Relaxed structures: LuScB2S6

In LuScB2S6, every Lu atom was replaced by Y, In or La. Each began in the structure of LuScB2S6, and the atoms and the lattice relaxed within its symmetry.

LuScB2S6 (R-3), relaxed in revTPSS (VASP) (doubtful: the result may have an error that comes from the set-up or the analysis):
{"group": "R-3", "cell": {"a": 6.009, "c": 18.633}, "sites": [["B", "6c", 0, 0, 0.2477], ["Lu", "3a", 0, 0, 0], ["S", "18f", 0.0082, 0.7026, 0.2485], ["Sc", "3b", 0, 0, 0.5]]}

YScB2S6 (R-3), relaxed in PBEsol (VASP):
{"group": "R-3", "cell": {"a": 6.027, "c": 19.128}, "sites": [["B", "6c", 0, 0, 0.2458], ["S", "18f", 0.0137, 0.7064, 0.247], ["Sc", "3b", 0, 0, 0.5], ["Y", "3a", 0, 0, 0]]}

YScB2S6 (R-3), relaxed in revTPSS (VASP):
{"group": "R-3", "cell": {"a": 6.08, "c": 19.339}, "sites": [["B", "6c", 0, 0, 0.2456], ["S", "18f", 0.0133, 0.7077, 0.2469], ["Sc", "3b", 0, 0, 0.5], ["Y", "3a", 0, 0, 0]]}

InScB2S6 (R-3), relaxed in PBEsol (VASP):
{"group": "R-3", "cell": {"a": 5.962, "c": 18.483}, "sites": [["B", "6c", 0, 0, 0.2506], ["In", "3a", 0, 0, 0], ["S", "18f", 0.0113, 0.3085, 0.2504], ["Sc", "3b", 0, 0, 0.5]]}

InScB2S6 (R-3), relaxed in revTPSS (VASP):
{"group": "R-3", "cell": {"a": 6.005, "c": 18.677}, "sites": [["B", "6c", 0, 0, 0.2506], ["In", "3a", 0, 0, 0], ["S", "18f", 0.0097, 0.3067, 0.2504], ["Sc", "3b", 0, 0, 0.5]]}

LaScB2S6 (R-3), unstable to distortion according to a learned potential, relaxed in PBEsol (VASP):
{"group": "R-3", "cell": {"a": 6.098, "c": 19.983}, "sites": [["B", "6c", 0, 0, 0.2414], ["La", "3a", 0, 0, 0], ["S", "18f", 0.024, 0.3836, 0.9106], ["Sc", "3b", 0, 0, 0.5]]}

LaScB2S6 (R-3), unstable to distortion according to a learned potential, relaxed in revTPSS (VASP):
{"group": "R-3", "cell": {"a": 6.153, "c": 20.219}, "sites": [["B", "6c", 0, 0, 0.2411], ["La", "3a", 0, 0, 0], ["S", "18f", 0.0256, 0.7181, 0.2437], ["Sc", "3b", 0, 0, 0.5]]}

LaScB2S6 (R-3), held on the lattice of LuScB2S6, relaxed in r2SCAN (VASP):
{"group": "R-3", "cell": {"a": 6.033, "c": 19.117}, "sites": [["B", "6c", 0, 0, 0.2421], ["La", "3a", 0, 0, 0], ["S", "18f", 0.0228, 0.6365, 0.9117], ["Sc", "3b", 0, 0, 0.5]]}

LaScB2S6 (R-3), held on the lattice of LuScB2S6, relaxed in PBEsol (VASP):
{"group": "R-3", "cell": {"a": 5.995, "c": 18.851}, "sites": [["B", "6c", 0, 0, 0.2421], ["La", "3a", 0, 0, 0], ["S", "18f", 0.0208, 0.6354, 0.912], ["Sc", "3b", 0, 0, 0.5]]}

LaScB2S6 (R-3), held on the lattice of LuScB2S6, relaxed in revTPSS (VASP) (doubtful: the result may have an error that comes from the set-up or the analysis):
{"group": "R-3", "cell": {"a": 6.008, "c": 18.636}, "sites": [["B", "6c", 0, 0, 0.2421], ["La", "3a", 0, 0, 0], ["S", "18f", 0.0217, 0.3872, 0.9123], ["Sc", "3b", 0, 0, 0.5]]}
